Relaxed structures: Ca2BiI

In Ca2BiI, every I atom was replaced by Cl or Br. Each began in the structure of Ca2BiI, and the atoms and the lattice relaxed within its symmetry.

Ca2BiI (R-3m), relaxed in MS0 (VASP):
{"group": "R-3m", "cell": {"a": 4.7, "c": 22.863}, "sites": [["Bi", "3a", 0, 0, 0], ["Ca", "6c", 0, 0, 0.2637], ["I", "3b", 0, 0, 0.5]]}

Ca2BiI (R-3m), relaxed in optB88-vdW (CP2K):
{"group": "R-3m", "cell": {"a": 4.679, "c": 22.688}, "sites": [["Bi", "3a", 0, 0, 0], ["Ca", "6c", 0, 0, 0.2629], ["I", "3b", 0, 0, 0.5]]}

Ca2BiCl (R-3m), unstable to distortion according to a learned potential, relaxed in PBEsol (VASP):
{"group": "R-3m", "cell": {"a": 4.54, "c": 19.989}, "sites": [["Bi", "3a", 0, 0, 0], ["Ca", "6c", 0, 0, 0.2524], ["Cl", "3b", 0, 0, 0.5]]}

Ca2BiCl (R-3m), unstable to distortion according to a learned potential, relaxed in r2SCAN (our DFT code):
{"group": "R-3m", "cell": {"a": 4.585, "c": 20.438}, "sites": [["Bi", "3a", 0, 0, 0], ["Ca", "6c", 0, 0, 0.2541], ["Cl", "3b", 0, 0, 0.5]]}

Ca2BiCl (R-3m), unstable to distortion according to a learned potential, relaxed in MS0 (VASP):
{"group": "R-3m", "cell": {"a": 4.584, "c": 20.793}, "sites": [["Bi", "3a", 0, 0, 0], ["Ca", "6c", 0, 0, 0.2546], ["Cl", "3b", 0, 0, 0.5]]}

Ca2BiCl (R-3m), unstable to distortion according to a learned potential, relaxed in optB88-vdW (CP2K):
{"group": "R-3m", "cell": {"a": 4.59, "c": 20.357}, "sites": [["Bi", "3a", 0, 0, 0], ["Ca", "6c", 0, 0, 0.2533], ["Cl", "3b", 0, 0, 0.5]]}

Ca2BiBr (R-3m), relaxed in PBEsol (VASP):
{"group": "R-3m", "cell": {"a": 4.574, "c": 20.99}, "sites": [["Bi", "3a", 0, 0, 0], ["Br", "3b", 0, 0, 0.5], ["Ca", "6c", 0, 0, 0.2569]]}

Ca2BiBr (R-3m), relaxed in r2SCAN (our DFT code):
{"group": "R-3m", "cell": {"a": 4.621, "c": 21.419}, "sites": [["Bi", "3a", 0, 0, 0], ["Br", "3b", 0, 0, 0.5], ["Ca", "6c", 0, 0, 0.2583]]}

Ca2BiBr (R-3m), relaxed in MS0 (VASP):
{"group": "R-3m", "cell": {"a": 4.63, "c": 21.635}, "sites": [["Bi", "3a", 0, 0, 0], ["Br", "3b", 0, 0, 0.5], ["Ca", "6c", 0, 0, 0.2584]]}

Ca2BiBr (R-3m), relaxed in optB88-vdW (CP2K):
{"group": "R-3m", "cell": {"a": 4.621, "c": 21.494}, "sites": [["Bi", "3a", 0, 0, 0], ["Br", "3b", 0, 0, 0.5], ["Ca", "6c", 0, 0, 0.258]]}

Ca2BiBr (R-3m), held on the lattice of Ca2BiI, relaxed in HSE06 (our DFT code):
{"group": "R-3m", "cell": {"a": 4.701, "c": 22.725}, "sites": [["Bi", "3a", 0, 0, 0], ["Br", "3b", 0, 0, 0.5], ["Ca", "6c", 0, 0, 0.2619]]}

Ca2BiBr (R-3m), held on the lattice of Ca2BiI, relaxed in PBEsol (VASP):
{"group": "R-3m", "cell": {"a": 4.63, "c": 22.252}, "sites": [["Bi", "3a", 0, 0, 0], ["Br", "3b", 0, 0, 0.5], ["Ca", "6c", 0, 0, 0.2599]]}

Ca2BiBr (R-3m), held on the lattice of Ca2BiI, relaxed in r2SCAN (our DFT code):
{"group": "R-3m", "cell": {"a": 4.685, "c": 22.696}, "sites": [["Bi", "3a", 0, 0, 0], ["Br", "3b", 0, 0, 0.5], ["Ca", "6c", 0, 0, 0.2614]]}

Ca2BiBr (R-3m), held on the lattice of Ca2BiI, relaxed in MS0 (VASP):
{"group": "R-3m", "cell": {"a": 4.7, "c": 22.861}, "sites": [["Bi", "3a", 0, 0, 0], ["Br", "3b", 0, 0, 0.5], ["Ca", "6c", 0, 0, 0.2612]]}

Ca2BiBr (R-3m), held on the lattice of Ca2BiI, relaxed in optB88-vdW (CP2K):
{"group": "R-3m", "cell": {"a": 4.679, "c": 22.69}, "sites": [["Bi", "3a", 0, 0, 0], ["Br", "3b", 0, 0, 0.5], ["Ca", "6c", 0, 0, 0.2604]]}
